Relaxed structures: MoRh2Cu

In MoRh2Cu, a fraction x of the Rh atoms was replaced by Co. Every composition used one cell of 8 atoms with 4 of these sites, and the atoms and the lattice relaxed.

MoRh2Cu (I4/mmm), relaxed in r2SCAN:
{"group": "I4/mmm", "cell": {"a": 3.866, "c": 7.282}, "sites": [["Cu", "2b", 0, 0, 0.5], ["Mo", "2a", 0, 0, 0], ["Rh", "4d", 0, 0.5, 0.25]]}

MoRh2Cu (I4/mmm), relaxed in r2SCAN+rVV10:
{"group": "I4/mmm", "cell": {"a": 3.853, "c": 7.266}, "sites": [["Cu", "2b", 0, 0, 0.5], ["Mo", "2a", 0, 0, 0], ["Rh", "4d", 0, 0.5, 0.25]]}

MoRh2Cu (started in I4/mmm), relaxed in HSE06:
{"group": "Fmmm", "cell": {"a": 5.461, "b": 5.466, "c": 7.214}, "sites": [["Cu", "4b", 0, 0, 0.5], ["Mo", "4a", 0, 0, 0], ["Rh", "8f", 0.25, 0.25, 0.25]]}

MoRh2Cu (started in I4/mmm), relaxed in HSE03:
{"group": "Fmmm", "cell": {"a": 5.465, "b": 5.469, "c": 7.224}, "sites": [["Cu", "4b", 0, 0, 0.5], ["Mo", "4a", 0, 0, 0], ["Rh", "8f", 0.25, 0.25, 0.25]]}

Mo2CoRh3Cu2 (C222), relaxed in PBEsol (doubtful: it relaxed to a cell whose proportions differ from the given one's by over 8%):
{"group": "C222", "cell": {"a": 5.361, "b": 7.213, "c": 5.365}, "sites": [["Co", "2c", 0, 0.5, 0.5], ["Cu", "4k", 0.25, 0.25, 0.2549], ["Mo", "4k", 0.25, 0.25, 0.7438], ["Rh", "2a", 0, 0, 0], ["Rh", "2b", 0, 0.5, 0], ["Rh", "2d", 0, 0, 0.5]]}

Mo2CoRh3Cu2 (C222), relaxed in r2SCAN+rVV10:
{"group": "C222", "cell": {"a": 5.383, "b": 7.193, "c": 5.387}, "sites": [["Co", "2c", 0, 0.5, 0.5], ["Cu", "4k", 0.25, 0.25, 0.2551], ["Mo", "4k", 0.25, 0.25, 0.7436], ["Rh", "2a", 0, 0, 0], ["Rh", "2b", 0, 0.5, 0], ["Rh", "2d", 0, 0, 0.5]]}

MoCoRhCu (I-4m2), relaxed in r2SCAN:
{"group": "I-4m2", "cell": {"a": 3.763, "c": 7.153}, "sites": [["Co", "2d", 0, 0.5, 0.75], ["Cu", "2b", 0, 0, 0.5], ["Mo", "2a", 0, 0, 0], ["Rh", "2c", 0, 0.5, 0.25]]}

MoCoRhCu (I-4m2), relaxed in PBEsol (doubtful: it relaxed to a cell whose proportions differ from the given one's by over 8%):
{"group": "I-4m2", "cell": {"a": 3.737, "c": 7.156}, "sites": [["Co", "2d", 0, 0.5, 0.75], ["Cu", "2b", 0, 0, 0.5], ["Mo", "2a", 0, 0, 0], ["Rh", "2c", 0, 0.5, 0.25]]}

MoCoRhCu (I-4m2), relaxed in r2SCAN+rVV10:
{"group": "I-4m2", "cell": {"a": 3.75, "c": 7.138}, "sites": [["Co", "2d", 0, 0.5, 0.75], ["Cu", "2b", 0, 0, 0.5], ["Mo", "2a", 0, 0, 0], ["Rh", "2c", 0, 0.5, 0.25]]}

MoCoRhCu (started in I-4m2), relaxed in HSE06:
{"group": "F222", "cell": {"a": 5.316, "b": 5.319, "c": 7.099}, "sites": [["Co", "4c", 0.25, 0.25, 0.25], ["Cu", "4b", 0, 0, 0.5], ["Mo", "4a", 0, 0, 0], ["Rh", "4d", 0.25, 0.25, 0.75]]}

MoCoRhCu (started in I-4m2), relaxed in HSE03:
{"group": "F222", "cell": {"a": 5.32, "b": 5.322, "c": 7.107}, "sites": [["Co", "4c", 0.25, 0.25, 0.25], ["Cu", "4b", 0, 0, 0.5], ["Mo", "4a", 0, 0, 0], ["Rh", "4d", 0.25, 0.25, 0.75]]}

Mo2Co3RhCu2 (C222), relaxed in PBEsol (doubtful: it relaxed to a cell whose proportions differ from the given one's by over 8%):
{"group": "C222", "cell": {"a": 5.242, "b": 6.985, "c": 5.252}, "sites": [["Co", "2a", 0, 0, 0], ["Co", "2b", 0, 0.5, 0], ["Co", "2c", 0, 0.5, 0.5], ["Cu", "4k", 0.25, 0.25, 0.2452], ["Mo", "4k", 0.25, 0.25, 0.7584], ["Rh", "2d", 0, 0, 0.5]]}

Mo2Co3RhCu2 (C222), relaxed in r2SCAN+rVV10:
{"group": "C222", "cell": {"a": 5.261, "b": 6.959, "c": 5.271}, "sites": [["Co", "2a", 0, 0, 0], ["Co", "2b", 0, 0.5, 0], ["Co", "2c", 0, 0.5, 0.5], ["Cu", "4k", 0.25, 0.25, 0.2452], ["Mo", "4k", 0.25, 0.25, 0.7589], ["Rh", "2d", 0, 0, 0.5]]}

MoCo2Cu (I4/mmm), relaxed in r2SCAN:
{"group": "I4/mmm", "cell": {"a": 3.696, "c": 6.804}, "sites": [["Co", "4d", 0, 0.5, 0.25], ["Cu", "2b", 0, 0, 0.5], ["Mo", "2a", 0, 0, 0]]}

MoCo2Cu (I4/mmm), relaxed in r2SCAN+rVV10:
{"group": "I4/mmm", "cell": {"a": 3.685, "c": 6.788}, "sites": [["Co", "4d", 0, 0.5, 0.25], ["Cu", "2b", 0, 0, 0.5], ["Mo", "2a", 0, 0, 0]]}

MoCo2Cu (started in I4/mmm), relaxed in HSE06:
{"group": "Fmmm", "cell": {"a": 5.222, "b": 5.227, "c": 6.736}, "sites": [["Co", "8f", 0.25, 0.25, 0.25], ["Cu", "4b", 0, 0, 0.5], ["Mo", "4a", 0, 0, 0]]}

MoCo2Cu (started in I4/mmm), relaxed in HSE03:
{"group": "Fmmm", "cell": {"a": 5.225, "b": 5.229, "c": 6.748}, "sites": [["Co", "8f", 0.25, 0.25, 0.25], ["Cu", "4b", 0, 0, 0.5], ["Mo", "4a", 0, 0, 0]]}
